Relaxed structures: HfTi3Si4

A uniaxial stress strained HfTi3Si4 along [010]. Positive strain is tensile. Indices refer to the conventional cell of the ordered crystal (Pm). The atoms and the rest of the lattice relaxed, so that the only stress is the imposed one.

HfTi3Si4 (Pm), relaxed in PBE (VASP):
{"group": "Pm", "cell": {"a": 5.079, "b": 3.681, "c": 6.641, "beta": 90.51}, "sites": [["Hf", "1b", 0.3704, 0.5, 0.3236], ["Si", "1a", 0.1392, 0, 0.5547], ["Si", "1a", 0.3553, 0, 0.0324], ["Si", "1b", 0.6495, 0.5, 0.9521], ["Si", "1b", 0.8571, 0.5, 0.4604], ["Ti", "1a", 0.6276, 0, 0.6763], ["Ti", "1a", 0.8735, 0, 0.1759], ["Ti", "1b", 0.1275, 0.5, 0.8245]]}

HfTi3Si4 (Pm), +1% uniaxial strain along [010], relaxed in PBE (VASP):
{"group": "Pm", "cell": {"a": 5.073, "b": 3.718, "c": 6.612, "beta": 90.54}, "sites": [["Hf", "1b", 0.3695, 0.5, 0.3235], ["Si", "1a", 0.139, 0, 0.5544], ["Si", "1a", 0.3556, 0, 0.0323], ["Si", "1b", 0.6495, 0.5, 0.9522], ["Si", "1b", 0.857, 0.5, 0.4607], ["Ti", "1a", 0.6283, 0, 0.6764], ["Ti", "1a", 0.8726, 0, 0.1761], ["Ti", "1b", 0.1285, 0.5, 0.8244]]}

HfTi3Si4 (Pm), +2% uniaxial strain along [010], relaxed in PBE (VASP):
{"group": "Pm", "cell": {"a": 5.067, "b": 3.754, "c": 6.583, "beta": 90.56}, "sites": [["Hf", "1b", 0.3686, 0.5, 0.3235], ["Si", "1a", 0.1388, 0, 0.554], ["Si", "1a", 0.3558, 0, 0.0323], ["Si", "1b", 0.6495, 0.5, 0.9522], ["Si", "1b", 0.857, 0.5, 0.4611], ["Ti", "1a", 0.6291, 0, 0.6764], ["Ti", "1a", 0.8718, 0, 0.1762], ["Ti", "1b", 0.1294, 0.5, 0.8243]]}

HfTi3Si4 (Pm), +3% uniaxial strain along [010], relaxed in PBE (VASP):
{"group": "Pm", "cell": {"a": 5.061, "b": 3.791, "c": 6.556, "beta": 90.58}, "sites": [["Hf", "1b", 0.3677, 0.5, 0.3234], ["Si", "1a", 0.1387, 0, 0.5537], ["Si", "1a", 0.356, 0, 0.0322], ["Si", "1b", 0.6496, 0.5, 0.9522], ["Si", "1b", 0.8569, 0.5, 0.4614], ["Ti", "1a", 0.6298, 0, 0.6764], ["Ti", "1a", 0.871, 0, 0.1763], ["Ti", "1b", 0.1303, 0.5, 0.8243]]}

HfTi3Si4 (Pm), +3% uniaxial strain along [010], other dimensions held, relaxed in PBE (VASP):
{"group": "Pm", "cell": {"a": 5.079, "b": 3.791, "c": 6.641, "beta": 90.51}, "sites": [["Hf", "1b", 0.3681, 0.5, 0.3226], ["Si", "1a", 0.1392, 0, 0.5534], ["Si", "1a", 0.3554, 0, 0.0324], ["Si", "1b", 0.6498, 0.5, 0.9525], ["Si", "1b", 0.8567, 0.5, 0.4615], ["Ti", "1a", 0.6294, 0, 0.6772], ["Ti", "1a", 0.8712, 0, 0.177], ["Ti", "1b", 0.1303, 0.5, 0.8234]]}
